Relaxed structures: Sb2SeTe2

Biaxial strain was applied to Sb2SeTe2 in the (0001) plane. Positive strain is tensile. The atoms and the rest of the lattice relaxed, so that the only stress is the imposed one.

Sb2SeTe2 (R-3m), +0.75% biaxial strain in the (0001) plane, relaxed in PBE+D3(BJ) (VASP):
{"group": "R-3m", "cell": {"a": 4.219, "c": 29.064}, "sites": [["Sb", "6c", 0, 0, 0.1064], ["Se", "3b", 0, 0, 0.5], ["Te", "6c", 0, 0, 0.2867]]}

Sb2SeTe2 (R-3m), +1.5% biaxial strain in the (0001) plane, relaxed in PBE+D3(BJ) (VASP):
{"group": "R-3m", "cell": {"a": 4.251, "c": 28.828}, "sites": [["Sb", "6c", 0, 0, 0.1064], ["Se", "3b", 0, 0, 0.5], ["Te", "6c", 0, 0, 0.2868]]}

Sb2SeTe2 (R-3m), +2.25% biaxial strain in the (0001) plane, relaxed in PBE+D3(BJ) (VASP):
{"group": "R-3m", "cell": {"a": 4.282, "c": 28.584}, "sites": [["Sb", "6c", 0, 0, 0.1064], ["Se", "3b", 0, 0, 0.5], ["Te", "6c", 0, 0, 0.2868]]}

Sb2SeTe2 (R-3m), +2.25% biaxial strain in the (0001) plane, other dimensions held, relaxed in PBE+D3(BJ) (VASP):
{"group": "R-3m", "cell": {"a": 4.282, "c": 29.311}, "sites": [["Sb", "6c", 0, 0, 0.1071], ["Se", "3b", 0, 0, 0.5], ["Te", "6c", 0, 0, 0.2849]]}
